Computed properties of Cs2AuScCl6 (P-3m1)

Cs2AuScCl6 was modelled from Cs2CuAlCl6 (P-3m1; itself made from CsCdBr3 by substitution) by replacing Al by Sc, then replacing Cu by Au.

Method
Quantum ESPRESSO relaxed the cell in PBEsol, with GBRV 1.5 ultrasoft PBEsol pseudopotentials, cutoffs of 50 Ry for the orbitals and 400 Ry for the density, and Gaussian smearing of 0.02 eV. That geometry also served for the hybrid HSE06 (VASP) and revTPSS (VASP). A copy was also relaxed with the machine-learned potential PET-OMat-S.

Computing times, on virtual CPUs of a shared server
Method | k-points | One run
PBEsol (Quantum ESPRESSO) | 4×4×4 | 2.9 min on 4 CPUs
revTPSS (VASP) | 4×4×4 | not given
HSE06 (VASP) | 2×2×2 | not given
PET-OMat-S | n/a | under 1 s on 1 CPU
One run is the wall time to compute the 10-atom cell from scratch, at fixed geometry with those k-points, plus any analysis of its bands, orbitals and charges, which differs between methods.

A machine-learned potential finds that this structure, once disturbed, distorts and gains at least 37 meV per atom.

Structure
data_Cs2AuScCl6
_symmetry_space_group_name_H-M 'P-3m1'
_symmetry_Int_Tables_number 164
_cell_length_a 7.23
_cell_length_b 7.23
_cell_length_c 6.282
_cell_angle_alpha 90
_cell_angle_beta 90
_cell_angle_gamma 120
loop_
_atom_site_label
_atom_site_fract_x
_atom_site_fract_y
_atom_site_fract_z
Sc1 0 0 0.5
Cl1 0.1649 0.3298 0.2776
Au1 0 0 0
Cs1 0.6667 0.3333 0.2411

Stability
At 0 K, PET-OMat-S finds it unstable, with imaginary vibration at the zone centre (down to 60i cm⁻¹).

Properties
Method | Band gap (eV) | Formation energy (eV/atom) | Volume per atom (Å³)
PBEsol | 2.12 | −1.733 | 28.44
HSE06 | 3.62 | n/a | n/a
PET-OMat-S | n/a | −1.844 | 31.63
revTPSS | 2.29 | n/a | n/a

In PBEsol the gap is nearly direct; the valence edge is mainly Au d and Cl p.